Tetragonal SrHg2Al2 from first principles

SrHg2Al2 was modelled from SrZn2Al2 (I4/mmm) by replacing Zn by Hg.

Structure relaxed by r2SCAN in our DFT code. Also run on that structure: RPA@r2SCAN (VASP). Relaxed separately: the hybrid HSE06 (our DFT code) and PBEsol (our DFT code).

Computing times, on virtual CPUs of a shared AMD EPYC server
Method | k-points | One run
r2SCAN (our DFT code) | 8×8×8 | 36 s on 1 CPU
r2SCAN (VASP) | 8×8×8 | not given
PBEsol (our DFT code) | 8×8×8 | 25 s on 1 CPU
r2SCAN+rVV10 (our DFT code) | 8×8×8 | 29 s on 1 CPU
MS-PBEl (VASP) | 8×8×8 | not given
HSE06 (our DFT code) | 7×7×7 | 54 s on 4 CPUs
HSE12s (our DFT code) | 7×7×7 | 61 s on 4 CPUs
RPA@r2SCAN (VASP) | n/a | not given
One run is the wall time to compute the 5-atom cell from scratch, at fixed geometry with those k-points, plus any analysis of its bands, orbitals and charges, which differs between methods. The RPA's time for a cell covers about twenty starts of its program, on the primitive cell and several k-meshes, which count as one run.

The RPA's numerical error is about 5 meV per atom in a crystal with a clear gap and 15 in one without, or at times three times that, so it doesn't resolve smaller differences. HSE06 tends to make a metal's bands too wide and its moments too large, so a GGA is often nearer to measurement. The density of states is a broadened average over interpolated bands, and can be 20% or more from the value at the Fermi level itself.

The crystal is tetragonal (I4/mmm). Its primitive cell in POSCAR format:
SrHg2Al2
1.0
-2.187 2.187 6.1097
2.187 2.187 6.1097
0 4.3739 0
Al Hg Sr
2 2 1
Direct
0.25 0.25 0.25
0.75 0.75 0.75
0.3823 0.3823 0.6177
0.6177 0.6177 0.3823
0 0 0

Property | r2SCAN | HSE06 | PBEsol | RPA@r2SCAN
Formation energy (eV/atom) | −0.362 | −0.347 | −0.381 | −0.315
Volume per atom (Å³) | 23.38 | 23.54 | 22.90 | n/a
Bulk modulus (GPa) | n/a | 58 | 63 | n/a
Density of states at E_F (states/eV per atom) | 0.33 | 0.31 | 0.36 | n/a
Shear modulus (GPa) | n/a | n/a | 28 | n/a
Debye temperature from elasticity (K) | n/a | n/a | 222 | n/a
Highest phonon at Γ (cm⁻¹) | 227 | 216 | 234 | n/a

It has no band gap in r2SCAN. It has none in HSE06 or HSE12s either.

At 0 K, r2SCAN finds no imaginary vibration at the zone centre.